Relaxed structures: Mg2CdZn5S8

In Mg2CdZn5S8, every S atom was replaced by Se or Te. Each began in the structure of Mg2CdZn5S8, and the atoms and the lattice relaxed within its symmetry.

Mg2CdZn5Se8 (R3m), held on the lattice of Mg2CdZn5S8, relaxed in PBE (VASP):
{"group": "R3m", "cell": {"a": 3.932, "c": 77.406}, "sites": [["Cd", "3a", 0, 0, 0.7082], ["Mg", "3a", 0, 0, 0.2078], ["Mg", "3a", 0, 0, 0.9978], ["Se", "3a", 0, 0, 0.0558], ["Se", "3a", 0, 0, 0.1761], ["Se", "3a", 0, 0, 0.2593], ["Se", "3a", 0, 0, 0.4692], ["Se", "3a", 0, 0, 0.5525], ["Se", "3a", 0, 0, 0.6756], ["Se", "3a", 0, 0, 0.7624], ["Se", "3a", 0, 0, 0.9661], ["Zn", "3a", 0, 0, 0.0864], ["Zn", "3a", 0, 0, 0.2899], ["Zn", "3a", 0, 0, 0.4998], ["Zn", "3a", 0, 0, 0.5831], ["Zn", "3a", 0, 0, 0.7931]]}
